Relaxed structures: Bi4O4Cl3Br

Sheets with different numbers of (001) layers were taken from layered Bi4O4Cl3Br, stacked as in the bulk. Indices refer to the conventional cell of the ordered crystal (Amm2). On the tetragonal axes of the simpler crystal in which Cl and Br aren't told apart, (001) is of the type {001}. Each sheet stands free in vacuum, and its atoms and in-plane lattice relaxed.

Bi4O4Cl3Br (Amm2), relaxed in PBE+D3(BJ) (GPAW):
{"group": "Amm2", "cell": {"a": 3.908, "b": 7.816, "c": 15.117}, "sites": [["Bi", "2a", 0, 0, 0.3354], ["Bi", "2a", 0, 0, 0.8349], ["Bi", "4e", 0.5, 0.2481, 0.1673], ["Br", "2a", 0, 0, 0.5674], ["Cl", "2a", 0, 0, 0.0772], ["Cl", "4e", 0.5, 0.2454, 0.9231], ["O", "2b", 0.5, 0, 0.2524], ["O", "2b", 0.5, 0, 0.7497], ["O", "4d", 0, 0.2493, 0.2511]]}

A sheet of Bi4O4Cl3Br (Amm2), 1 layer, relaxed in PBE+D3(BJ) (GPAW):
12
Lattice="7.7465 0 0 0 3.8757 0 0 0 18.5639" pbc="T T F"
Br 3.873 0 6.491
Cl 0 0 6.714
Bi 1.927 1.938 8.111
Bi 5.819 1.938 8.111
O 1.938 0 9.392
O 5.809 0 9.392
O 0 1.938 9.406
O 3.873 1.938 9.379
Bi 0 0 10.679
Bi 3.873 0 10.668
Cl 1.942 1.938 12.07
Cl 5.805 1.938 12.07

A sheet of Bi4O4Cl3Br (Amm2), 2 layers, relaxed in PBE+D3(BJ) (GPAW):
24
Lattice="7.7784 0 0 0 3.8909 0 0 0 27.1389" pbc="T T F"
Br 3.889 0 6.977
Cl 0 0 7.201
Bi 1.938 1.945 8.589
Bi 5.841 1.945 8.589
O 3.889 1.945 9.845
O 1.943 0 9.864
O 5.835 0 9.864
O 0 1.945 9.882
Bi 0 0 11.137
Bi 3.889 0 11.14
Cl 1.98 1.945 12.486
Cl 5.798 1.945 12.486
Br 0 0 14.7
Cl 3.889 0 14.849
Bi 1.962 1.945 16.217
Bi 5.816 1.945 16.217
O 1.948 0 17.493
O 5.83 0 17.493
O 0 1.945 17.478
O 3.889 1.945 17.509
Bi 0 0 18.758
Bi 3.889 0 18.779
Cl 1.94 1.945 20.156
Cl 5.838 1.945 20.156
